Computed properties of Sr2AlGeP (P21/m)

This crystal was modelled from Ca2AlGeP (P21/m) by replacing Ca by Sr.

The geometry is from r2SCAN (our DFT code, 500 eV cutoff) under symmetry constraints. Single-point runs followed with the hybrid HSE06 (our DFT code).

Computing times, on virtual CPUs of a shared AMD EPYC server
Method | k-points | One run
r2SCAN (our DFT code) | 5×7×4 | 76 s on 1 CPU
LAK (VASP) | 5×7×4 | not given
HLE17 (VASP) | 5×7×4 | not given
r2SCAN0 (VASP) | 3×4×2 | not given
HSE06 (our DFT code) | 5×7×4 | 58 s on 6 CPUs
One run is the wall time to compute the 10-atom cell from scratch, at fixed geometry with those k-points, plus any analysis of its bands, orbitals and charges, which differs between methods.

The formation energy's elemental references include orthorhombic P. For the thermal conductivity, force constants were fitted to randomly displaced supercells, with k-meshes of their own, for the phonons' Boltzmann equation with three-phonon, four-phonon and isotope scattering. The crystal is perfect, ordered and at its 0 K volume, and conduction and scattering by electrons are left out. With r2SCAN or PBEsol, half of about 90 measured crystals came within a fifth and nine in ten within a factor of 2, not counting the softest and most anharmonic, for which no value is given. Heat that tunnels between modes is added, by Wigner's formula. Where vibrations are sensitive to thermal motion, as here, PBEsol has typically come out a sixth too low. A learned potential lacks long-range dipole forces, and is typically 10 to 25% from DFT.

The crystal is monoclinic (P21/m). Its primitive cell in fractional coordinates:
a, b, c = 6.818, 4.426, 8.973 Å; α, β, γ = 90°, 94.61°, 90°
Al 0.5228 0.75 0.6347
Al 0.4772 0.25 0.3653
P 0.7554 0.75 0.8559
P 0.2446 0.25 0.1441
Sr 0.1463 0.75 0.3562
Sr 0.8537 0.25 0.6438
Sr 0.2509 0.75 0.9149
Sr 0.7491 0.25 0.0851
Ge 0.684 0.75 0.381
Ge 0.316 0.25 0.619

Property | r2SCAN | HSE06
Band gap (eV) | 0.21 | 0.35
Formation energy (eV/atom) | −0.888 | n/a
Volume per atom (Å³) | 26.99 | n/a
Mean lattice thermal conductivity at 300 K (W/(m K)) | 1.73 | n/a

The r2SCAN gap is so narrow that the bands may be crossed or inverted. r2SCAN0 typically makes a semiconductor's gap 0.7 eV too wide. The hybrid r2SCAN0 in the program VASP disagrees on the band gap, giving 1.16 eV.

At 0 K, r2SCAN finds no imaginary vibration at the zone centre.